Relaxed structures: PdAl2

In PdAl2, a fraction x of the Al atoms was replaced by Sn. Every composition used one cell of 12 atoms with 8 of these sites, and the atoms and the lattice relaxed.

Pd2Al3Sn (Pn-3m), relaxed in PBEsol (VASP):
{"group": "Pn-3m", "origin": 2, "cell": {"a": 6.024}, "sites": [["Al", "6d", 0.25, 0.25, 0.75], ["Pd", "4c", 0, 0, 0.5], ["Sn", "2a", 0.25, 0.25, 0.25]]}

PdAlSn (F-43m), relaxed in PBEsol (VASP):
{"group": "F-43m", "cell": {"a": 6.145}, "sites": [["Al", "4d", 0.25, 0.25, 0.75], ["Pd", "4a", 0, 0, 0], ["Sn", "4c", 0.25, 0.25, 0.25]]}

PdAlSn (F-43m), relaxed in LDA (Quantum ESPRESSO):
{"group": "F-43m", "cell": {"a": 6.093}, "sites": [["Al", "4d", 0.25, 0.25, 0.75], ["Pd", "4a", 0, 0, 0], ["Sn", "4c", 0.25, 0.25, 0.25]]}

Pd2AlSn3 (Pn-3m), relaxed in PBEsol (VASP):
{"group": "Pn-3m", "origin": 2, "cell": {"a": 6.311}, "sites": [["Al", "2a", 0.25, 0.25, 0.25], ["Pd", "4c", 0, 0, 0.5], ["Sn", "6d", 0.25, 0.25, 0.75]]}
